Relaxed structures: Li4NF

Films of Li4NF with (001) faces were cut to different thicknesses. Each has the bulk's composition, and bare surfaces. Indices refer to the conventional cell of the ordered crystal (I41/a). The in-plane lattice was held at the bulk's, and all atoms relaxed.

The (001) surface of Li4NF (I41/a), 4.9 Å film, relaxed in PBEsol (Quantum ESPRESSO):
12
Lattice="4.8323 0 0 0 4.8323 0 0 0 17.2062" pbc="T T F"
Li 1.396 1.249 6.594
Li 3.436 3.583 6.594
F 0 2.416 7.028
N 2.416 0 7.534
Li 3.98 0.98 8.044
Li 0.852 3.852 8.044
Li 1.564 0.98 9.162
Li 3.268 3.852 9.162
N 0 0 9.672
F 2.416 2.416 10.178
Li 3.812 1.249 10.613
Li 1.02 3.583 10.613

The (001) surface of Li4NF (I41/a), 7.4 Å film, relaxed in PBEsol (Quantum ESPRESSO):
18
Lattice="4.8323 0 0 0 4.8323 0 0 0 19.6669" pbc="T T F"
Li 1.376 1.234 6.555
Li 3.456 3.598 6.555
F 0 2.416 7.047
N 2.416 0 7.492
Li 3.941 1.033 8.075
Li 0.891 3.799 8.075
Li 1.55 0.919 9.071
Li 3.282 3.913 9.071
N 0 0 9.833
F 2.416 2.416 9.833
Li 3.913 1.55 10.595
Li 0.919 3.282 10.595
Li 1.033 0.891 11.592
Li 3.799 3.941 11.592
N 0 2.416 12.175
F 2.416 0 12.62
Li 3.598 1.376 13.112
Li 1.234 3.456 13.112

The (001) surface of Li4NF (I41/a), 9.8 Å film, relaxed in PBEsol (Quantum ESPRESSO):
24
Lattice="4.8323 0 0 0 4.8323 0 0 0 22.1275" pbc="T T F"
Li 1.372 1.233 6.55
Li 3.46 3.6 6.55
F 0 2.416 7.063
N 2.416 0 7.486
Li 3.944 1.031 8.09
Li 0.888 3.802 8.09
Li 1.548 0.926 9.05
Li 3.285 3.906 9.05
N 0 0 9.828
F 2.416 2.416 9.85
Li 3.864 1.528 10.648
Li 0.968 3.305 10.648
Li 0.968 0.888 11.479
Li 3.864 3.944 11.479
F 2.416 0 12.277
N 0 2.416 12.3
Li 3.285 1.49 13.077
Li 1.548 3.342 13.077
Li 0.888 1.386 14.037
Li 3.944 3.447 14.037
N 2.416 2.416 14.641
F 0 0 15.065
Li 3.46 1.184 15.578
Li 1.372 3.649 15.578
